Relaxed structures: Co7Ag5Cu2

The amount of Cd in Co7Ag5Cu2 was varied, by putting it in place of one Cu atom (site 2 of 2) in cells of 42 and 28 atoms. In each cell the atoms and the lattice relaxed.

Cd substituting for Cu (site 2 of 2) in Co7Ag5Cu2 (P3m1), 16.7% Cd, spin-polarized, relaxed in PBEsol:
{"group": "P31m", "cell": {"a": 4.581, "c": 30.285}, "sites": [["Ag", "1a", 0, 0, 0.3917], ["Ag", "1a", 0, 0, 0.97], ["Ag", "2b", "1/3", "2/3", 0.3879], ["Ag", "2b", "1/3", "2/3", 0.97], ["Ag", "3c", 0, 0.6644, 0.6115], ["Ag", "3c", 0, 0.6667, 0.76], ["Ag", "3c", 0, 0.6672, 0.3059], ["Cd", "1a", 0, 0, 0.5327], ["Co", "1a", 0, 0, 0.1058], ["Co", "1a", 0, 0, 0.2309], ["Co", "1a", 0, 0, 0.6856], ["Co", "1a", 0, 0, 0.8351], ["Co", "2b", "1/3", "2/3", 0.1058], ["Co", "2b", "1/3", "2/3", 0.231], ["Co", "2b", "1/3", "2/3", 0.6857], ["Co", "2b", "1/3", "2/3", 0.8351], ["Co", "3c", 0, 0.6665, 0.1702], ["Co", "3c", 0, 0.6666, 0.8949], ["Co", "3c", 0, 0.6667, 0.045], ["Cu", "2b", "1/3", "2/3", 0.5325], ["Cu", "3c", 0, 0.6475, 0.4634]]}

Cd substituting for Cu (site 2 of 2) in Co7Ag5Cu2 (P3m1), 16.7% Cd, spin-polarized, relaxed in r2SCAN:
{"group": "P31m", "cell": {"a": 4.63, "c": 30.669}, "sites": [["Ag", "1a", 0, 0, 0.0294], ["Ag", "1a", 0, 0, 0.6054], ["Ag", "2b", "1/3", "2/3", 0.0294], ["Ag", "2b", "1/3", "2/3", 0.6128], ["Ag", "3c", 0, 0.3326, 0.6942], ["Ag", "3c", 0, 0.3333, 0.2397], ["Ag", "3c", 0, 0.3355, 0.3898], ["Cd", "1a", 0, 0, 0.4692], ["Co", "1a", 0, 0, 0.1643], ["Co", "1a", 0, 0, 0.3148], ["Co", "1a", 0, 0, 0.7698], ["Co", "1a", 0, 0, 0.8943], ["Co", "2b", "1/3", "2/3", 0.1643], ["Co", "2b", "1/3", "2/3", 0.3148], ["Co", "2b", "1/3", "2/3", 0.7696], ["Co", "2b", "1/3", "2/3", 0.8944], ["Co", "3c", 0, 0.3331, 0.954], ["Co", "3c", 0, 0.3332, 0.1049], ["Co", "3c", 0, 0.3337, 0.8292], ["Cu", "2b", "1/3", "2/3", 0.4682], ["Cu", "3c", 0, 0.3657, 0.5367]]}

Cd substituting for Cu (site 2 of 2) in Co7Ag5Cu2 (P3m1), 25% Cd, spin-polarized, relaxed in PBEsol:
28
Lattice="2.6544 0 0 -1.3272 2.2988 0 0 0 60.6469" pbc="T T T"
Co 0 1.533 1.177
Co 1.327 0.766 3.014
Co 0 1.533 4.961
Co 1.327 0.766 6.798
Ag 0 1.533 9.062
Ag 1.327 0.766 11.572
Cu 0 1.533 13.803
Cd 1.327 0.766 16.145
Ag 0 1.533 18.775
Co 1.327 0.766 21.012
Ag 0 1.533 23.26
Co 1.327 0.766 25.533
Co 0 1.533 27.34
Ag 1.327 0.766 29.612
Co 0 1.533 31.879
Co 1.327 0.766 33.716
Co 0 1.533 35.663
Co 1.327 0.766 37.498
Ag 0 1.533 39.763
Ag 1.327 0.766 42.275
Cu 0 1.533 44.515
Cu 1.327 0.766 46.473
Ag 0 1.533 48.719
Co 1.327 0.766 50.961
Ag 0 1.533 53.207
Co 1.327 0.766 55.479
Co 0 1.533 57.286
Ag 1.327 0.766 59.557

Cd substituting for Cu (site 2 of 2) in Co7Ag5Cu2 (P3m1), 25% Cd, spin-polarized, relaxed in r2SCAN:
28
Lattice="2.6886 0 0 -1.3443 2.3284 0 0 0 61.2623" pbc="T T T"
Co 0 1.552 1.239
Co 1.344 0.776 3.054
Co 0 1.552 5.023
Co 1.344 0.776 6.836
Ag 0 1.552 9.141
Ag 1.344 0.776 11.681
Cu 0 1.552 13.921
Cd 1.344 0.776 16.269
Ag 0 1.552 18.935
Co 1.344 0.776 21.214
Ag 0 1.552 23.511
Co 1.344 0.776 25.815
Co 0 1.552 27.627
Ag 1.344 0.776 29.933
Co 0 1.552 32.241
Co 1.344 0.776 34.056
Co 0 1.552 36.031
Co 1.344 0.776 37.846
Ag 0 1.552 40.155
Ag 1.344 0.776 42.707
Cu 0 1.552 44.96
Cu 1.344 0.776 46.909
Ag 0 1.552 49.174
Co 1.344 0.776 51.47
Ag 0 1.552 53.769
Co 1.344 0.776 56.074
Co 0 1.552 57.886
Ag 1.344 0.776 60.194
